Relaxed structures: Sc2C

In Sc2C, one C atom in 9 was replaced by O or P. All runs used one cell of 27 atoms, in which the atoms and the lattice relaxed.

Sc2C (P-3m1), relaxed in optPBE-vdW (VASP):
{"group": "P-3m1", "cell": {"a": 3.329, "c": 5.646}, "sites": [["C", "1a", 0, 0, 0], ["Sc", "2d", "1/3", "2/3", 0.2191]]}

O substituting for C in Sc2C (P-3m1), 1 in 9, relaxed in r2SCAN (our DFT code):
{"group": "R-3m", "cell": {"a": 9.922, "c": 16.799}, "sites": [["C", "6c", 0, 0, 0.3329], ["C", "18f", 0, 0.33, 0], ["O", "3a", 0, 0, 0], ["Sc", "18h", 0.1096, 0.5548, 0.5933], ["Sc", "18h", 0.1106, 0.2213, 0.2595], ["Sc", "18h", 0.1108, 0.5554, 0.2598]]}

O substituting for C in Sc2C (P-3m1), 1 in 9, relaxed in PBEsol (our DFT code):
{"group": "R-3m", "cell": {"a": 9.816, "c": 16.685}, "sites": [["C", "6c", 0, 0, 0.3331], ["C", "18f", 0, 0.3303, 0], ["O", "3a", 0, 0, 0], ["Sc", "18h", 0.1101, 0.5551, 0.5935], ["Sc", "18h", 0.1106, 0.2213, 0.2596], ["Sc", "18h", 0.1108, 0.5554, 0.2597]]}

O substituting for C in Sc2C (P-3m1), 1 in 9, relaxed in optPBE-vdW (VASP):
{"group": "R-3m", "cell": {"a": 9.943, "c": 16.759}, "sites": [["C", "6c", 0, 0, 0.333], ["C", "18f", 0, 0.3302, 0], ["O", "3a", 0, 0, 0], ["Sc", "18h", 0.1095, 0.5547, 0.5925], ["Sc", "18h", 0.1107, 0.2214, 0.2589], ["Sc", "18h", 0.1109, 0.5554, 0.2592]]}

O substituting for C in Sc2C (P-3m1), 1 in 9, relaxed in r2SCAN+D3(BJ) (our DFT code):
{"group": "R-3m", "cell": {"a": 9.872, "c": 16.671}, "sites": [["C", "6c", 0, 0, 0.3328], ["C", "18f", 0, 0.33, 0], ["O", "3a", 0, 0, 0], ["Sc", "18h", 0.1098, 0.5549, 0.5927], ["Sc", "18h", 0.1107, 0.2214, 0.2589], ["Sc", "18h", 0.1109, 0.5554, 0.2593]]}

O substituting for C in Sc2C (P-3m1), 1 in 9, relaxed in HISS (our DFT code):
{"group": "R-3m", "cell": {"a": 9.912, "c": 16.734}, "sites": [["C", "6c", 0, 0, 0.3327], ["C", "18f", 0, 0.3294, 0], ["O", "3a", 0, 0, 0], ["Sc", "18h", 0.1084, 0.5542, 0.5928], ["Sc", "18h", 0.1106, 0.2213, 0.2593], ["Sc", "18h", 0.1109, 0.5554, 0.2598]]}

O substituting for C in Sc2C (P-3m1), 1 in 9, relaxed in HSE06 (our DFT code):
{"group": "R-3m", "cell": {"a": 9.908, "c": 16.761}, "sites": [["C", "6c", 0, 0, 0.3327], ["C", "18f", 0, 0.3298, 0], ["O", "3a", 0, 0, 0], ["Sc", "18h", 0.1088, 0.5544, 0.593], ["Sc", "18h", 0.1107, 0.2213, 0.2593], ["Sc", "18h", 0.1109, 0.5555, 0.2597]]}

P substituting for C in Sc2C (P-3m1), 1 in 9, relaxed in r2SCAN (our DFT code):
{"group": "R-3m", "cell": {"a": 10.101, "c": 17.048}, "sites": [["C", "6c", 0, 0, 0.3339], ["C", "18f", 0, 0.3368, 0], ["P", "3a", 0, 0, 0], ["Sc", "18h", 0.0888, 0.5444, 0.5909], ["Sc", "18h", 0.1107, 0.5553, 0.2612], ["Sc", "18h", 0.111, 0.2219, 0.2616]]}

P substituting for C in Sc2C (P-3m1), 1 in 9, relaxed in PBEsol (our DFT code):
{"group": "R-3m", "cell": {"a": 9.989, "c": 16.92}, "sites": [["C", "6c", 0, 0, 0.3339], ["C", "18f", 0, 0.3368, 0], ["P", "3a", 0, 0, 0], ["Sc", "18h", 0.0884, 0.5442, 0.5909], ["Sc", "18h", 0.1104, 0.5552, 0.2611], ["Sc", "18h", 0.1109, 0.2218, 0.2615]]}

P substituting for C in Sc2C (P-3m1), 1 in 9, relaxed in optPBE-vdW (VASP):
{"group": "R-3m", "cell": {"a": 10.119, "c": 16.991}, "sites": [["C", "6c", 0, 0, 0.3338], ["C", "18f", 0, 0.3368, 0], ["P", "3a", 0, 0, 0], ["Sc", "18h", 0.0879, 0.544, 0.5902], ["Sc", "18h", 0.1108, 0.5554, 0.2605], ["Sc", "18h", 0.1109, 0.2218, 0.2608]]}

P substituting for C in Sc2C (P-3m1), 1 in 9, relaxed in r2SCAN+D3(BJ) (our DFT code):
{"group": "R-3m", "cell": {"a": 10.047, "c": 16.909}, "sites": [["C", "6c", 0, 0, 0.3337], ["C", "18f", 0, 0.3367, 0], ["P", "3a", 0, 0, 0], ["Sc", "18h", 0.0889, 0.5444, 0.5903], ["Sc", "18h", 0.1106, 0.5553, 0.2606], ["Sc", "18h", 0.111, 0.222, 0.2609]]}

P substituting for C in Sc2C (P-3m1), 1 in 9, relaxed in HISS (our DFT code):
{"group": "R-3m", "cell": {"a": 10.096, "c": 16.984}, "sites": [["C", "6c", 0, 0, 0.3341], ["C", "18f", 0, 0.3362, 0], ["P", "3a", 0, 0, 0], ["Sc", "18h", 0.0887, 0.5443, 0.5907], ["Sc", "18h", 0.1109, 0.2219, 0.2617], ["Sc", "18h", 0.1111, 0.2222, 0.5945]]}

P substituting for C in Sc2C (P-3m1), 1 in 9, relaxed in HSE06 (our DFT code):
{"group": "R-3m", "cell": {"a": 10.088, "c": 17.012}, "sites": [["C", "6c", 0, 0, 0.3339], ["C", "18f", 0, 0.3365, 0], ["P", "3a", 0, 0, 0], ["Sc", "18h", 0.0887, 0.5444, 0.5908], ["Sc", "18h", 0.1108, 0.5554, 0.2611], ["Sc", "18h", 0.111, 0.2219, 0.2616]]}
